Relaxed structures: Zr6FeAl2

In Zr6FeAl2, every Zr atom was replaced by Sc or Ta. Each began in the structure of Zr6FeAl2, and the atoms and the lattice relaxed within its symmetry.

Zr6FeAl2 (P-62m), relaxed in r2SCAN (VASP):
{"group": "P-62m", "cell": {"a": 7.945, "c": 3.312}, "sites": [["Al", "2d", "1/3", "2/3", 0.5], ["Fe", "1a", 0, 0, 0], ["Zr", "3f", 0, 0.3985, 0], ["Zr", "3g", 0, 0.752, 0.5]]}

Zr6FeAl2 (P-62m), relaxed in SOGGA (VASP):
{"group": "P-62m", "cell": {"a": 7.86, "c": 3.262}, "sites": [["Al", "2d", "1/3", "2/3", 0.5], ["Fe", "1a", 0, 0, 0], ["Zr", "3f", 0, 0.3971, 0], ["Zr", "3g", 0, 0.7507, 0.5]]}

Sc6FeAl2 (P-62m), relaxed in PBEsol (VASP):
{"group": "P-62m", "cell": {"a": 7.833, "c": 3.421}, "sites": [["Al", "2d", "1/3", "2/3", 0.5], ["Fe", "1a", 0, 0, 0], ["Sc", "3f", 0, 0.3873, 0], ["Sc", "3g", 0, 0.7561, 0.5]]}

Sc6FeAl2 (P-62m), relaxed in SOGGA (VASP):
{"group": "P-62m", "cell": {"a": 7.832, "c": 3.413}, "sites": [["Al", "2d", "1/3", "2/3", 0.5], ["Fe", "1a", 0, 0, 0], ["Sc", "3f", 0, 0.3872, 0], ["Sc", "3g", 0, 0.7554, 0.5]]}

Ta6FeAl2 (P-62m), unstable to distortion according to a learned potential, relaxed in PBEsol (VASP):
{"group": "P-62m", "cell": {"a": 7.285, "c": 3.211}, "sites": [["Al", "2d", "1/3", "2/3", 0.5], ["Fe", "1a", 0, 0, 0], ["Ta", "3f", 0, 0.402, 0], ["Ta", "3g", 0, 0.7465, 0.5]]}

Ta6FeAl2 (P-62m), unstable to distortion according to a learned potential, relaxed in SOGGA (VASP):
{"group": "P-62m", "cell": {"a": 7.282, "c": 3.199}, "sites": [["Al", "2d", "1/3", "2/3", 0.5], ["Fe", "1a", 0, 0, 0], ["Ta", "3f", 0, 0.4012, 0], ["Ta", "3g", 0, 0.7466, 0.5]]}

Ta6FeAl2 (P-62m), held on the lattice of Zr6FeAl2, relaxed in r2SCAN (VASP):
{"group": "P-62m", "cell": {"a": 7.945, "c": 3.312}, "sites": [["Al", "2d", "1/3", "2/3", 0.5], ["Fe", "1a", 0, 0, 0], ["Ta", "3f", 0, 0.3858, 0], ["Ta", "3g", 0, 0.7557, 0.5]]}

Ta6FeAl2 (P-62m), held on the lattice of Zr6FeAl2, relaxed in PBEsol (VASP):
{"group": "P-62m", "cell": {"a": 7.873, "c": 3.269}, "sites": [["Al", "2d", "1/3", "2/3", 0.5], ["Fe", "1a", 0, 0, 0], ["Ta", "3f", 0, 0.3837, 0], ["Ta", "3g", 0, 0.7549, 0.5]]}

Ta6FeAl2 (P-62m), held on the lattice of Zr6FeAl2, relaxed in SOGGA (VASP):
{"group": "P-62m", "cell": {"a": 7.86, "c": 3.263}, "sites": [["Al", "2d", "1/3", "2/3", 0.5], ["Fe", "1a", 0, 0, 0], ["Ta", "3f", 0, 0.3842, 0], ["Ta", "3g", 0, 0.7545, 0.5]]}
